Relaxed structures: Ag8In3Sn

A uniaxial stress strained Ag8In3Sn along [0001]. Positive strain is tensile. Indices refer to the conventional cell of the ordered crystal (R3m). On the cubic axes of the simpler crystal in which In and Sn aren't told apart, [0001] is of the type <111>. The atoms and the rest of the lattice relaxed, so that the only stress is the imposed one.

Ag8In3Sn (R3m), unstable to distortion according to a learned potential, relaxed in HSE12:
{"group": "R3m", "cell": {"a": 5.585, "c": 27.232}, "sites": [["Ag", "3a", 0, 0, 0.5], ["Ag", "3a", 0, 0, 0.9999], ["Ag", "9b", 0.0003, 0.5002, 0.7502], ["Ag", "9b", 0.1669, 0.3338, 0.5832], ["In", "3a", 0, 0, 0.1887], ["In", "3a", 0, 0, 0.3148], ["In", "3a", 0, 0, 0.8112], ["Sn", "3a", 0, 0, 0.6859]]}

Ag8In3Sn (R3m), +1% uniaxial strain along [0001], relaxed in r2SCAN:
{"group": "R3m", "cell": {"a": 5.537, "c": 27.376}, "sites": [["Ag", "3a", 0, 0, 0], ["Ag", "3a", 0, 0, 0.5], ["Ag", "9b", 0.0007, 0.5003, 0.7503], ["Ag", "9b", 0.1669, 0.3339, 0.5829], ["In", "3a", 0, 0, 0.1891], ["In", "3a", 0, 0, 0.6852], ["In", "3a", 0, 0, 0.8106], ["Sn", "3a", 0, 0, 0.3145]]}

Ag8In3Sn (R3m), +1% uniaxial strain along [0001], relaxed in PBEsol:
{"group": "R3m", "cell": {"a": 5.476, "c": 27.069}, "sites": [["Ag", "3a", 0, 0, 0], ["Ag", "3a", 0, 0, 0.5], ["Ag", "9b", 0.0005, 0.5003, 0.7503], ["Ag", "9b", 0.1669, 0.3337, 0.583], ["In", "3a", 0, 0, 0.1886], ["In", "3a", 0, 0, 0.6859], ["In", "3a", 0, 0, 0.811], ["Sn", "3a", 0, 0, 0.3139]]}

Ag8In3Sn (R3m), +1% uniaxial strain along [0001], relaxed in HSE12:
{"group": "R3m", "cell": {"a": 5.569, "c": 27.503}, "sites": [["Ag", "3a", 0, 0, 0], ["Ag", "3a", 0, 0, 0.5], ["Ag", "9b", 0.0004, 0.5002, 0.7501], ["Ag", "9b", 0.1668, 0.3336, 0.5832], ["In", "3a", 0, 0, 0.1891], ["In", "3a", 0, 0, 0.6851], ["In", "3a", 0, 0, 0.8109], ["Sn", "3a", 0, 0, 0.3142]]}

Ag8In3Sn (R3m), +1% uniaxial strain along [0001], relaxed in HSE06:
{"group": "R3m", "cell": {"a": 5.572, "c": 27.535}, "sites": [["Ag", "3a", 0, 0, 0.5], ["Ag", "3a", 0, 0, 0], ["Ag", "9b", 0.0004, 0.5002, 0.7502], ["Ag", "9b", 0.1669, 0.3338, 0.5832], ["In", "3a", 0, 0, 0.1892], ["In", "3a", 0, 0, 0.315], ["In", "3a", 0, 0, 0.8108], ["Sn", "3a", 0, 0, 0.6856]]}

Ag8In3Sn (R3m), +2% uniaxial strain along [0001], relaxed in r2SCAN:
{"group": "R3m", "cell": {"a": 5.522, "c": 27.647}, "sites": [["Ag", "3a", 0, 0, 0.5], ["Ag", "3a", 0, 0, 0], ["Ag", "9b", 0.0005, 0.5003, 0.7505], ["Ag", "9b", 0.167, 0.334, 0.583], ["In", "3a", 0, 0, 0.1898], ["In", "3a", 0, 0, 0.3148], ["In", "3a", 0, 0, 0.8105], ["Sn", "3a", 0, 0, 0.6853]]}

Ag8In3Sn (R3m), +2% uniaxial strain along [0001], relaxed in PBEsol:
{"group": "R3m", "cell": {"a": 5.46, "c": 27.337}, "sites": [["Ag", "3a", 0, 0, 0.5], ["Ag", "3a", 0, 0, 0], ["Ag", "9b", 0.0005, 0.5003, 0.7503], ["Ag", "9b", 0.1669, 0.3337, 0.583], ["In", "3a", 0, 0, 0.189], ["In", "3a", 0, 0, 0.6861], ["In", "3a", 0, 0, 0.8106], ["Sn", "3a", 0, 0, 0.314]]}

Ag8In3Sn (R3m), +2% uniaxial strain along [0001], relaxed in HSE12:
{"group": "R3m", "cell": {"a": 5.555, "c": 27.776}, "sites": [["Ag", "3a", 0, 0, 0], ["Ag", "3a", 0, 0, 0.5], ["Ag", "9b", 0.0004, 0.5002, 0.7501], ["Ag", "9b", 0.1668, 0.3336, 0.5831], ["In", "3a", 0, 0, 0.1894], ["In", "3a", 0, 0, 0.685], ["In", "3a", 0, 0, 0.8106], ["Sn", "3a", 0, 0, 0.3144]]}

Ag8In3Sn (R3m), +2% uniaxial strain along [0001], relaxed in HSE06:
{"group": "R3m", "cell": {"a": 5.559, "c": 27.808}, "sites": [["Ag", "3a", 0, 0, 0], ["Ag", "3a", 0, 0, 0.5], ["Ag", "9b", 0.0004, 0.5002, 0.7501], ["Ag", "9b", 0.1668, 0.3337, 0.5831], ["In", "3a", 0, 0, 0.1895], ["In", "3a", 0, 0, 0.685], ["In", "3a", 0, 0, 0.8104], ["Sn", "3a", 0, 0, 0.3145]]}

Ag8In3Sn (R3m), +3% uniaxial strain along [0001], relaxed in r2SCAN:
{"group": "R3m", "cell": {"a": 5.508, "c": 27.918}, "sites": [["Ag", "3a", 0, 0, 0.5], ["Ag", "3a", 0, 0, 0], ["Ag", "9b", 0.0006, 0.5003, 0.7503], ["Ag", "9b", 0.1669, 0.3338, 0.5828], ["In", "3a", 0, 0, 0.1899], ["In", "3a", 0, 0, 0.6854], ["In", "3a", 0, 0, 0.8098], ["Sn", "3a", 0, 0, 0.3148]]}

Ag8In3Sn (R3m), +3% uniaxial strain along [0001], relaxed in PBEsol:
{"group": "R3m", "cell": {"a": 5.446, "c": 27.605}, "sites": [["Ag", "3a", 0, 0, 0.5], ["Ag", "3a", 0, 0, 0], ["Ag", "9b", 0.0005, 0.5002, 0.7502], ["Ag", "9b", 0.1668, 0.3337, 0.5829], ["In", "3a", 0, 0, 0.1893], ["In", "3a", 0, 0, 0.6864], ["In", "3a", 0, 0, 0.8103], ["Sn", "3a", 0, 0, 0.314]]}

Ag8In3Sn (R3m), +3% uniaxial strain along [0001], relaxed in HSE12:
{"group": "R3m", "cell": {"a": 5.543, "c": 28.048}, "sites": [["Ag", "3a", 0, 0, 0], ["Ag", "3a", 0, 0, 0.5], ["Ag", "9b", 0.0004, 0.5002, 0.7501], ["Ag", "9b", 0.1668, 0.3336, 0.5831], ["In", "3a", 0, 0, 0.1897], ["In", "3a", 0, 0, 0.6852], ["In", "3a", 0, 0, 0.8103], ["Sn", "3a", 0, 0, 0.3144]]}

Ag8In3Sn (R3m), +3% uniaxial strain along [0001], relaxed in HSE06:
{"group": "R3m", "cell": {"a": 5.546, "c": 28.08}, "sites": [["Ag", "3a", 0, 0, 0], ["Ag", "3a", 0, 0, 0.5], ["Ag", "9b", 0.0003, 0.5002, 0.7503], ["Ag", "9b", 0.1669, 0.3337, 0.5832], ["In", "3a", 0, 0, 0.1899], ["In", "3a", 0, 0, 0.3148], ["In", "3a", 0, 0, 0.8101], ["Sn", "3a", 0, 0, 0.6854]]}

Ag8In3Sn (R3m), +3% uniaxial strain along [0001], other dimensions held, relaxed in r2SCAN:
{"group": "R3m", "cell": {"a": 5.555, "c": 27.918}, "sites": [["Ag", "3a", 0, 0, 0], ["Ag", "3a", 0, 0, 0.5], ["Ag", "9b", 0.0007, 0.5004, 0.7504], ["Ag", "9b", 0.167, 0.334, 0.5828], ["In", "3a", 0, 0, 0.1905], ["In", "3a", 0, 0, 0.6843], ["In", "3a", 0, 0, 0.8092], ["Sn", "3a", 0, 0, 0.3155]]}

Ag8In3Sn (R3m), +3% uniaxial strain along [0001], other dimensions held, relaxed in PBEsol:
{"group": "R3m", "cell": {"a": 5.494, "c": 27.605}, "sites": [["Ag", "3a", 0, 0, 0.5], ["Ag", "3a", 0, 0, 0], ["Ag", "9b", 0.0005, 0.5003, 0.7503], ["Ag", "9b", 0.1669, 0.3338, 0.583], ["In", "3a", 0, 0, 0.1897], ["In", "3a", 0, 0, 0.6856], ["In", "3a", 0, 0, 0.8099], ["Sn", "3a", 0, 0, 0.3144]]}

Ag8In3Sn (R3m), +3% uniaxial strain along [0001], other dimensions held, relaxed in HSE12:
{"group": "R3m", "cell": {"a": 5.585, "c": 28.048}, "sites": [["Ag", "3a", 0, 0, 0], ["Ag", "3a", 0, 0, 0.5001], ["Ag", "9b", 0.0004, 0.5002, 0.7501], ["Ag", "9b", 0.1668, 0.3337, 0.5832], ["In", "3a", 0, 0, 0.19], ["In", "3a", 0, 0, 0.6845], ["In", "3a", 0, 0, 0.81], ["Sn", "3a", 0, 0, 0.3148]]}

Ag8In3Sn (R3m), +3% uniaxial strain along [0001], other dimensions held, relaxed in HSE06:
{"group": "R3m", "cell": {"a": 5.59, "c": 28.08}, "sites": [["Ag", "3a", 0, 0, 0.4999], ["Ag", "3a", 0, 0, 0], ["Ag", "9b", 0.0004, 0.5002, 0.7502], ["Ag", "9b", 0.1669, 0.3338, 0.5832], ["In", "3a", 0, 0, 0.1903], ["In", "3a", 0, 0, 0.3156], ["In", "3a", 0, 0, 0.8098], ["Sn", "3a", 0, 0, 0.685]]}
